Relaxed structures: Ca3Mg2In3

Films of Ca3Mg2In3 with (010) faces were cut to different thicknesses. Each has the bulk's composition, and bare surfaces. Indices refer to the conventional cell of the ordered crystal (Immm). On the tetragonal axes of the simpler crystal in which Ca and In aren't told apart, (010) is of the type {110}. The in-plane lattice was held at the bulk's, and all atoms relaxed.

Ca3Mg2In3 (Immm), relaxed in PBEsol:
{"group": "Immm", "cell": {"a": 4.678, "b": 4.908, "c": 17.891}, "sites": [["Ca", "2a", 0, 0, 0], ["Ca", "4j", 0, 0.5, 0.1282], ["In", "2c", 0, 0, 0.5], ["In", "4j", 0, 0.5, 0.3584], ["Mg", "4i", 0, 0, 0.2465]]}

The (010) surface of Ca3Mg2In3 (Immm), 4.9 Å film, relaxed in r2SCAN:
16
Lattice="18.0177 0 0 0 4.7296 0 0 0 15.4537" pbc="T T F"
Ca 2.165 0 5.657
Ca 15.852 0 5.657
In 0 2.365 6.041
Mg 5.106 2.365 6.858
Ca 9.009 2.365 6.921
Mg 12.912 2.365 6.858
In 6.662 0 7.546
In 11.356 0 7.546
In 2.347 2.365 7.908
In 15.671 2.365 7.908
Ca 0 0 8.533
Mg 3.903 0 8.596
Mg 14.115 0 8.596
In 9.009 0 9.412
Ca 6.844 2.365 9.797
Ca 11.174 2.365 9.797

The (010) surface of Ca3Mg2In3 (Immm), 4.9 Å film, relaxed in PBEsol:
16
Lattice="17.8903 0 0 0 4.6781 0 0 0 15.4537" pbc="T T F"
Ca 2.171 0 5.798
Ca 15.719 0 5.798
In 0 2.339 6.194
Mg 5.007 2.339 6.765
Ca 8.945 2.339 6.809
Mg 12.884 2.339 6.765
In 6.607 0 7.389
In 11.283 0 7.389
In 2.338 2.339 8.064
In 15.552 2.339 8.064
Ca 0 0 8.645
Mg 3.938 0 8.688
Mg 13.952 0 8.688
In 8.945 0 9.26
Ca 6.774 2.339 9.655
Ca 11.116 2.339 9.655

The (010) surface of Ca3Mg2In3 (Immm), 7.4 Å film, relaxed in r2SCAN:
24
Lattice="18.0177 0 0 0 4.7296 0 0 0 17.9074" pbc="T T F"
Ca 2.231 0 6.206
Ca 15.786 0 6.206
Ca 9.009 2.365 6.217
Mg 4.761 2.365 6.406
Mg 13.257 2.365 6.406
In 6.498 0 6.678
In 11.52 0 6.678
In 0 2.365 6.705
Ca 0 0 8.954
Mg 4.306 0 8.954
In 9.009 0 8.954
Mg 13.711 0 8.954
In 2.473 2.365 8.954
Ca 6.76 2.365 8.954
Ca 11.257 2.365 8.954
In 15.545 2.365 8.954
In 6.498 0 11.229
In 11.52 0 11.229
In 0 2.365 11.202
Mg 4.761 2.365 11.501
Mg 13.257 2.365 11.501
Ca 2.231 0 11.702
Ca 15.786 0 11.702
Ca 9.009 2.365 11.69

The (010) surface of Ca3Mg2In3 (Immm), 7.4 Å film, relaxed in PBEsol:
24
Lattice="17.8903 0 0 0 4.6781 0 0 0 17.9074" pbc="T T F"
Ca 2.215 0 6.242
Ca 15.675 0 6.242
Ca 8.945 2.339 6.248
Mg 4.708 2.339 6.427
Mg 13.182 2.339 6.427
In 6.484 0 6.707
In 11.407 0 6.707
In 0 2.339 6.73
Ca 0 0 8.954
Mg 4.277 0 8.954
In 8.945 0 8.954
Mg 13.613 0 8.954
In 2.435 2.339 8.954
Ca 6.708 2.339 8.954
Ca 11.183 2.339 8.954
In 15.455 2.339 8.954
In 6.484 0 11.201
In 11.407 0 11.201
In 0 2.339 11.178
Mg 4.708 2.339 11.48
Mg 13.182 2.339 11.48
Ca 2.215 0 11.665
Ca 15.675 0 11.665
Ca 8.945 2.339 11.659

The (010) surface of Ca3Mg2In3 (Immm), 9.8 Å film, relaxed in r2SCAN:
32
Lattice="18.0177 0 0 0 4.7296 0 0 0 20.3611" pbc="T T F"
Ca 2.222 0 6.075
Ca 15.795 0 6.075
Ca 9.009 2.365 6.279
Mg 4.934 2.365 6.397
Mg 13.084 2.365 6.397
In 0 2.365 6.566
In 6.62 0 6.743
In 11.397 0 6.743
In 2.552 2.365 8.575
In 15.466 2.365 8.575
Mg 4.375 0 8.702
Mg 13.643 0 8.702
Ca 0 0 8.847
In 9.009 0 8.817
Ca 6.704 2.365 9.126
Ca 11.314 2.365 9.126
Ca 2.305 0 11.235
Ca 15.713 0 11.235
In 0 2.365 11.545
Ca 9.009 2.365 11.514
Mg 4.634 2.365 11.659
Mg 13.384 2.365 11.659
In 6.457 0 11.786
In 11.561 0 11.786
In 2.389 2.365 13.618
In 15.629 2.365 13.618
In 9.009 0 13.795
Mg 4.075 0 13.964
Mg 13.943 0 13.964
Ca 0 0 14.082
Ca 6.786 2.365 14.286
Ca 11.231 2.365 14.286

The (010) surface of Ca3Mg2In3 (Immm), 9.8 Å film, relaxed in PBEsol:
32
Lattice="17.8903 0 0 0 4.6781 0 0 0 20.3611" pbc="T T F"
Ca 2.213 0 6.156
Ca 15.677 0 6.156
Ca 8.945 2.339 6.312
Mg 4.856 2.339 6.426
Mg 13.035 2.339 6.426
In 0 2.339 6.627
In 6.584 0 6.758
In 11.306 0 6.758
In 2.501 2.339 8.675
In 15.39 2.339 8.675
Mg 4.361 0 8.769
Mg 13.529 0 8.769
Ca 0 0 8.882
In 8.945 0 8.886
Ca 6.662 2.339 9.111
Ca 11.228 2.339 9.111
Ca 2.283 0 11.25
Ca 15.608 0 11.25
In 0 2.339 11.476
Ca 8.945 2.339 11.479
Mg 4.584 2.339 11.593
Mg 13.306 2.339 11.593
In 6.445 0 11.686
In 11.446 0 11.686
In 2.361 2.339 13.603
In 15.53 2.339 13.603
In 8.945 0 13.735
Mg 4.09 0 13.935
Mg 13.801 0 13.935
Ca 0 0 14.049
Ca 6.732 2.339 14.205
Ca 11.159 2.339 14.205

The (010) surface of Ca3Mg2In3 (Immm), 12.3 Å film, relaxed in r2SCAN:
40
Lattice="18.0177 0 0 0 4.7296 0 0 0 22.8149" pbc="T T F"
Ca 2.201 0 6.156
Ca 15.816 0 6.156
Ca 9.009 2.365 6.186
Mg 4.83 2.365 6.371
Mg 13.188 2.365 6.371
In 6.545 0 6.622
In 11.473 0 6.622
In 0 2.365 6.67
In 9.009 0 8.731
Mg 4.362 0 8.777
Mg 13.656 0 8.777
In 2.502 2.365 8.772
In 15.516 2.365 8.772
Ca 0 0 8.952
Ca 6.716 2.365 8.982
Ca 11.301 2.365 8.982
Ca 2.338 0 11.407
In 6.333 0 11.407
In 11.684 0 11.407
Ca 15.68 0 11.407
In 0 2.365 11.407
Mg 4.533 2.365 11.407
Ca 9.009 2.365 11.407
Mg 13.485 2.365 11.407
Ca 6.716 2.365 13.833
Ca 11.301 2.365 13.833
Ca 0 0 13.863
Mg 4.362 0 14.038
Mg 13.656 0 14.038
In 2.502 2.365 14.043
In 15.516 2.365 14.043
In 9.009 0 14.084
In 0 2.365 16.145
In 6.545 0 16.193
In 11.473 0 16.193
Mg 4.83 2.365 16.444
Mg 13.188 2.365 16.444
Ca 9.009 2.365 16.629
Ca 2.201 0 16.658
Ca 15.816 0 16.658

The (010) surface of Ca3Mg2In3 (Immm), 12.3 Å film, relaxed in PBEsol:
40
Lattice="17.8903 0 0 0 4.6781 0 0 0 22.8149" pbc="T T F"
Ca 2.181 0 6.217
Ca 15.709 0 6.217
Ca 8.945 2.339 6.249
Mg 4.766 2.339 6.416
Mg 13.125 2.339 6.416
In 6.522 0 6.668
In 11.369 0 6.668
In 0 2.339 6.724
Mg 4.332 0 8.809
In 8.945 0 8.805
Mg 13.559 0 8.809
In 2.46 2.339 8.817
In 15.431 2.339 8.817
Ca 0 0 8.981
Ca 6.666 2.339 9.002
Ca 11.225 2.339 9.002
Ca 2.317 0 11.407
In 6.34 0 11.407
In 11.55 0 11.407
Ca 15.574 0 11.407
In 0 2.339 11.407
Mg 4.494 2.339 11.407
Ca 8.945 2.339 11.407
Mg 13.396 2.339 11.407
Ca 0 0 13.834
Ca 6.666 2.339 13.813
Ca 11.225 2.339 13.813
Mg 4.332 0 14.006
In 8.945 0 14.01
Mg 13.559 0 14.006
In 2.46 2.339 13.998
In 15.431 2.339 13.998
In 6.522 0 16.147
In 11.369 0 16.147
In 0 2.339 16.09
Mg 4.766 2.339 16.399
Mg 13.125 2.339 16.399
Ca 2.181 0 16.597
Ca 15.709 0 16.597
Ca 8.945 2.339 16.566
